Relaxed structures: InGa3Al2P6

In InGa3Al2P6, every P atom was replaced by N, As or Sb. Each began in the structure of InGa3Al2P6, and the atoms and the lattice relaxed within its symmetry.

InGa3Al2P6 (Pmm2), relaxed in r2SCAN (our DFT code):
{"group": "Pmm2", "cell": {"a": 3.91, "b": 11.748, "c": 5.539}, "sites": [["Al", "2h", 0.5, 0.1623, 0.5011], ["Ga", "1a", 0, 0, 0.0021], ["Ga", "2g", 0, 0.3269, 0.9991], ["In", "1d", 0.5, 0.5, 0.4998], ["P", "1b", 0, 0.5, 0.2166], ["P", "1c", 0.5, 0, 0.7549], ["P", "2g", 0, 0.1642, 0.2554], ["P", "2h", 0.5, 0.3221, 0.7578]]}

InGa3Al2P6 (Pmm2), relaxed in LDA (VASP):
{"group": "Pmm2", "cell": {"a": 3.874, "b": 11.634, "c": 5.488}, "sites": [["Al", "2h", 0.5, 0.1624, 0.5007], ["Ga", "1a", 0, 0, 0.0018], ["Ga", "2g", 0, 0.3273, 0.9992], ["In", "1d", 0.5, 0.5, 0.5001], ["P", "1b", 0, 0.5, 0.2175], ["P", "1c", 0.5, 0, 0.7561], ["P", "2g", 0, 0.1643, 0.2539], ["P", "2h", 0.5, 0.3228, 0.7585]]}

InGa3Al2N6 (Pmm2), relaxed in PBEsol (our DFT code):
{"group": "Pmm2", "cell": {"a": 3.2, "b": 9.673, "c": 4.521}, "sites": [["Al", "2h", 0.5, 0.1595, 0.5016], ["Ga", "1a", 0, 0, 0.0017], ["Ga", "2g", 0, 0.3224, 0.9998], ["In", "1d", 0.5, 0.5, 0.5042], ["N", "1b", 0, 0.5, 0.1991], ["N", "1c", 0.5, 0, 0.7467], ["N", "2g", 0, 0.1621, 0.2676], ["N", "2h", 0.5, 0.3133, 0.7551]]}

InGa3Al2N6 (Pmm2), relaxed in LDA (VASP):
{"group": "Pmm2", "cell": {"a": 3.176, "b": 9.599, "c": 4.488}, "sites": [["Al", "2h", 0.5, 0.1596, 0.5015], ["Ga", "1a", 0, 0, 0.0016], ["Ga", "2g", 0, 0.3225, 0.9998], ["In", "1d", 0.5, 0.5, 0.5045], ["N", "1b", 0, 0.5, 0.1989], ["N", "1c", 0.5, 0, 0.7473], ["N", "2g", 0, 0.1622, 0.2669], ["N", "2h", 0.5, 0.3134, 0.7556]]}

InGa3Al2As6 (Pmm2), relaxed in r2SCAN (our DFT code):
{"group": "Pmm2", "cell": {"a": 4.058, "b": 12.195, "c": 5.743}, "sites": [["Al", "2h", 0.5, 0.1624, 0.501], ["As", "1b", 0, 0.5, 0.2184], ["As", "1c", 0.5, 0, 0.7542], ["As", "2g", 0, 0.1642, 0.2557], ["As", "2h", 0.5, 0.3226, 0.757], ["Ga", "1a", 0, 0, 0.002], ["Ga", "2g", 0, 0.3271, 0.9991], ["In", "1d", 0.5, 0.5, 0.4998]]}

InGa3Al2As6 (Pmm2), relaxed in PBEsol (our DFT code):
{"group": "Pmm2", "cell": {"a": 4.054, "b": 12.176, "c": 5.732}, "sites": [["Al", "2h", 0.5, 0.1624, 0.5008], ["As", "1b", 0, 0.5, 0.2189], ["As", "1c", 0.5, 0, 0.7549], ["As", "2g", 0, 0.1643, 0.2551], ["As", "2h", 0.5, 0.323, 0.7571], ["Ga", "1a", 0, 0, 0.002], ["Ga", "2g", 0, 0.3272, 0.9992], ["In", "1d", 0.5, 0.5, 0.4998]]}

InGa3Al2As6 (Pmm2), relaxed in LDA (VASP):
{"group": "Pmm2", "cell": {"a": 4.024, "b": 12.086, "c": 5.692}, "sites": [["Al", "2h", 0.5, 0.1626, 0.5006], ["As", "1b", 0, 0.5, 0.2193], ["As", "1c", 0.5, 0, 0.7554], ["As", "2g", 0, 0.1644, 0.2542], ["As", "2h", 0.5, 0.3233, 0.7576], ["Ga", "1a", 0, 0, 0.0019], ["Ga", "2g", 0, 0.3275, 0.9992], ["In", "1d", 0.5, 0.5, 0.5]]}

InGa3Al2Sb6 (Pmm2), relaxed in PBEsol (our DFT code):
{"group": "Pmm2", "cell": {"a": 4.383, "b": 13.154, "c": 6.181}, "sites": [["Al", "2h", 0.5, 0.163, 0.5004], ["Ga", "1a", 0, 0, 0.0018], ["Ga", "2g", 0, 0.3283, 0.9992], ["In", "1d", 0.5, 0.5, 0.4999], ["Sb", "1b", 0, 0.5, 0.2236], ["Sb", "1c", 0.5, 0, 0.7558], ["Sb", "2g", 0, 0.1647, 0.2529], ["Sb", "2h", 0.5, 0.3249, 0.757]]}

InGa3Al2Sb6 (Pmm2), relaxed in LDA (VASP):
{"group": "Pmm2", "cell": {"a": 4.352, "b": 13.058, "c": 6.138}, "sites": [["Al", "2h", 0.5, 0.1633, 0.5003], ["Ga", "1a", 0, 0, 0.0016], ["Ga", "2g", 0, 0.3287, 0.9992], ["In", "1d", 0.5, 0.5, 0.5], ["Sb", "1b", 0, 0.5, 0.2243], ["Sb", "1c", 0.5, 0, 0.7565], ["Sb", "2g", 0, 0.1648, 0.2516], ["Sb", "2h", 0.5, 0.3254, 0.7577]]}

InGa3Al2As6 (Pmm2), held on the lattice of InGa3Al2P6, relaxed in r2SCAN (our DFT code):
{"group": "Pmm2", "cell": {"a": 3.91, "b": 11.748, "c": 5.54}, "sites": [["Al", "2h", 0.5, 0.1618, 0.4997], ["As", "1b", 0, 0.5, 0.2166], ["As", "1c", 0.5, 0, 0.7553], ["As", "2g", 0, 0.164, 0.2555], ["As", "2h", 0.5, 0.3217, 0.7574], ["Ga", "1a", 0, 0, 0.0015], ["Ga", "2g", 0, 0.3268, 0.9995], ["In", "1d", 0.5, 0.5, 0.5023]]}

InGa3Al2As6 (Pmm2), held on the lattice of InGa3Al2P6, relaxed in PBEsol (our DFT code):
{"group": "Pmm2", "cell": {"a": 3.901, "b": 11.717, "c": 5.525}, "sites": [["Al", "2h", 0.5, 0.1617, 0.4995], ["As", "1b", 0, 0.5, 0.217], ["As", "1c", 0.5, 0, 0.756], ["As", "2g", 0, 0.1641, 0.2551], ["As", "2h", 0.5, 0.322, 0.7575], ["Ga", "1a", 0, 0, 0.0016], ["Ga", "2g", 0, 0.3269, 0.9994], ["In", "1d", 0.5, 0.5, 0.5024]]}

InGa3Al2As6 (Pmm2), held on the lattice of InGa3Al2P6, relaxed in LDA (VASP):
{"group": "Pmm2", "cell": {"a": 3.875, "b": 11.635, "c": 5.488}, "sites": [["Al", "2h", 0.5, 0.1619, 0.4994], ["As", "1b", 0, 0.5, 0.2174], ["As", "1c", 0.5, 0, 0.7564], ["As", "2g", 0, 0.1642, 0.2544], ["As", "2h", 0.5, 0.3222, 0.7579], ["Ga", "1a", 0, 0, 0.0015], ["Ga", "2g", 0, 0.3271, 0.9994], ["In", "1d", 0.5, 0.5, 0.5024]]}
